Hf2Zr2C (P4/mmm)

Hf2Zr2C was built from Hf2Zr2N (P4/mmm) by replacing N by C.

Method
r2SCAN: meta-GGA DFT (our DFT code), gave the structure
PBEsol: plane-wave DFT (our DFT code), relaxed for itself

Computing times, on virtual CPUs of a shared AMD EPYC server
Method | k-points | One run
r2SCAN (our DFT code) | 8×8×8 | 37 s on 1 CPU
PBEsol (our DFT code) | 8×8×8 | 18 s on 1 CPU
SCAN (VASP) | 8×8×8 | not given
HSE06 (our DFT code) | 7×7×7 | 33 s on 4 CPUs
HISS (our DFT code) | 7×7×7 | 35 s on 4 CPUs
One run is the wall time to compute the 5-atom cell from scratch, at fixed geometry with those k-points, plus any analysis of its bands, orbitals and charges, which differs between methods.

The formation energy's elemental references include diamond-cubic C. The plasma energy is the unscreened one, from the bands' slopes on the Fermi surface, which was sampled on a fine grid of its own, and not on the k-mesh. It is not the plasmon's energy, which is shifted by transitions between bands. Among metals that have been measured, Drude fits to optical data mostly come within 10% of such values for simple and noble metals. They are up to about 40% lower for transition metals and their compounds, and lower still for strongly correlated ones. The mean over directions is a root mean square. Spin-orbit coupling can matter with Hf: in tests on metals with 5d elements, it lowered the plasma energy by 5% typically and 17% at most. The product ρλ of resistivity and mean free path follows from the Fermi surface alone, which was sampled on a fine grid of its own, and not on the k-mesh. It assumes one mean free path λ for all electrons, and gives neither ρ nor λ by itself. The smaller it is, the less resistivity a thin film's or wire's surfaces add. As a guide to real films it is rough: among metals that have been measured, fits to resistivity against thickness match it for some, and are larger for most, at times tenfold. The mean over directions is a harmonic one. Spin-orbit coupling can matter with Hf: in tests on W and Pt, it raised ρλ by 10 to 25%.

Properties
Property | r2SCAN | PBEsol
Formation energy (eV/atom) | −0.322 | −0.284
Volume per atom (Å³) | 19.32 | 18.74
Drude plasma energy (mean over directions), in eV | 3.63 | 3.89
Resistivity times mean free path, ρλ (mean over directions), in 10⁻¹⁶ Ω m² | 12.4 | 11.2

It has no band gap in r2SCAN, and the states at the Fermi level are mainly Zr d and Hf d. It has none in HSE06 or HISS either.

Stability
At 0 K, BEEF-vdW in the program VASP finds no imaginary vibration at the zone centre.

Structure
The crystal is tetragonal, P4/mmm (No. 123), with a = 4.534 Å, c = 4.698 Å. Its sites are C 1b (0, 0, 1/2); Zr 1a (0, 0, 0), 1c (1/2, 1/2, 0); Hf 2e (0, 1/2, 1/2).